Relaxed structures: MgPt2Si2

In MgPt2Si2, every Mg atom was replaced by Zn, Cd or In. Each began in the structure of MgPt2Si2, and the atoms and the lattice relaxed within its symmetry.

MgPt2Si2 (C2/m), relaxed in r2SCAN+rVV10 (our DFT code):
{"group": "C2/m", "cell": {"a": 5.474, "b": 6.837, "c": 4.798, "beta": 114.41}, "sites": [["Mg", "2a", 0, 0, 0], ["Pt", "4h", 0, 0.2087, 0.5], ["Si", "4i", 0.1046, 0.5, 0.2742]]}

ZnPt2Si2 (C2/m), relaxed in r2SCAN+rVV10 (our DFT code):
{"group": "C2/m", "cell": {"a": 5.459, "b": 6.823, "c": 4.491, "beta": 108.0}, "sites": [["Pt", "4h", 0, 0.2051, 0.5], ["Si", "4i", 0.1137, 0.5, 0.2727], ["Zn", "2a", 0, 0, 0]]}

ZnPt2Si2 (C2/m), relaxed in rev-vdW-DF2 (CP2K):
{"group": "C2/m", "cell": {"a": 5.522, "b": 6.853, "c": 4.579, "beta": 109.16}, "sites": [["Pt", "4h", 0, 0.2052, 0.5], ["Si", "4i", 0.11, 0.5, 0.2706], ["Zn", "2a", 0, 0, 0]]}

CdPt2Si2 (C2/m), relaxed in PBEsol (our DFT code):
{"group": "C2/m", "cell": {"a": 5.502, "b": 6.842, "c": 4.809, "beta": 112.86}, "sites": [["Cd", "2a", 0, 0, 0], ["Pt", "4h", 0, 0.2099, 0.5], ["Si", "4i", 0.1044, 0.5, 0.2736]]}

CdPt2Si2 (C2/m), relaxed in r2SCAN+rVV10 (our DFT code):
{"group": "C2/m", "cell": {"a": 5.525, "b": 6.832, "c": 4.802, "beta": 112.41}, "sites": [["Cd", "2a", 0, 0, 0], ["Pt", "4h", 0, 0.2102, 0.5], ["Si", "4i", 0.1063, 0.5, 0.2734]]}

CdPt2Si2 (C2/m), relaxed in HSE06 (our DFT code):
{"group": "C2/m", "cell": {"a": 5.527, "b": 6.849, "c": 4.829, "beta": 113.03}, "sites": [["Cd", "2a", 0, 0, 0], ["Pt", "4h", 0, 0.2103, 0.5], ["Si", "4i", 0.1054, 0.5, 0.2748]]}

CdPt2Si2 (C2/m), relaxed in rev-vdW-DF2 (CP2K):
{"group": "C2/m", "cell": {"a": 5.595, "b": 6.871, "c": 4.901, "beta": 113.62}, "sites": [["Cd", "2a", 0, 0, 0], ["Pt", "4h", 0, 0.2111, 0.5], ["Si", "4i", 0.1033, 0.5, 0.2707]]}

InPt2Si2 (C2/m), relaxed in PBEsol (our DFT code):
{"group": "C2/m", "cell": {"a": 5.592, "b": 6.828, "c": 4.825, "beta": 113.34}, "sites": [["In", "2a", 0, 0, 0], ["Pt", "4h", 0, 0.2082, 0.5], ["Si", "4i", 0.0988, 0.5, 0.2718]]}

InPt2Si2 (C2/m), relaxed in r2SCAN+rVV10 (our DFT code):
{"group": "C2/m", "cell": {"a": 5.607, "b": 6.829, "c": 4.806, "beta": 112.8}, "sites": [["In", "2a", 0, 0, 0], ["Pt", "4h", 0, 0.2082, 0.5], ["Si", "4i", 0.1001, 0.5, 0.2716]]}

InPt2Si2 (C2/m), relaxed in HSE06 (our DFT code):
{"group": "C2/m", "cell": {"a": 5.629, "b": 6.829, "c": 4.814, "beta": 113.23}, "sites": [["In", "2a", 0, 0, 0], ["Pt", "4h", 0, 0.208, 0.5], ["Si", "4i", 0.1001, 0.5, 0.2723]]}

InPt2Si2 (C2/m), relaxed in rev-vdW-DF2 (CP2K):
{"group": "C2/m", "cell": {"a": 5.69, "b": 6.86, "c": 4.893, "beta": 113.93}, "sites": [["In", "2a", 0, 0, 0], ["Pt", "4h", 0, 0.209, 0.5], ["Si", "4i", 0.0984, 0.5, 0.2697]]}

CdPt2Si2 (C2/m), held on the lattice of MgPt2Si2, relaxed in r2SCAN (our DFT code):
{"group": "C2/m", "cell": {"a": 5.488, "b": 6.85, "c": 4.811, "beta": 114.37}, "sites": [["Cd", "2a", 0, 0, 0], ["Pt", "4h", 0, 0.2111, 0.5], ["Si", "4i", 0.1034, 0.5, 0.2732]]}

CdPt2Si2 (C2/m), held on the lattice of MgPt2Si2, relaxed in PBEsol (our DFT code):
{"group": "C2/m", "cell": {"a": 5.467, "b": 6.835, "c": 4.817, "beta": 114.72}, "sites": [["Cd", "2a", 0, 0, 0], ["Pt", "4h", 0, 0.2107, 0.5], ["Si", "4i", 0.1009, 0.5, 0.2729]]}

CdPt2Si2 (C2/m), held on the lattice of MgPt2Si2, relaxed in r2SCAN+rVV10 (our DFT code):
{"group": "C2/m", "cell": {"a": 5.473, "b": 6.837, "c": 4.798, "beta": 114.41}, "sites": [["Cd", "2a", 0, 0, 0], ["Pt", "4h", 0, 0.2111, 0.5], ["Si", "4i", 0.1028, 0.5, 0.2728]]}

CdPt2Si2 (C2/m), held on the lattice of MgPt2Si2, relaxed in HSE06 (our DFT code):
{"group": "C2/m", "cell": {"a": 5.482, "b": 6.85, "c": 4.807, "beta": 114.68}, "sites": [["Cd", "2a", 0, 0, 0], ["Pt", "4h", 0, 0.211, 0.5], ["Si", "4i", 0.1027, 0.5, 0.2743]]}

CdPt2Si2 (C2/m), held on the lattice of MgPt2Si2, relaxed in rev-vdW-DF2 (CP2K):
{"group": "C2/m", "cell": {"a": 5.546, "b": 6.86, "c": 4.863, "beta": 114.72}, "sites": [["Cd", "2a", 0, 0, 0], ["Pt", "4h", 0, 0.2116, 0.5], ["Si", "4i", 0.101, 0.5, 0.2699]]}
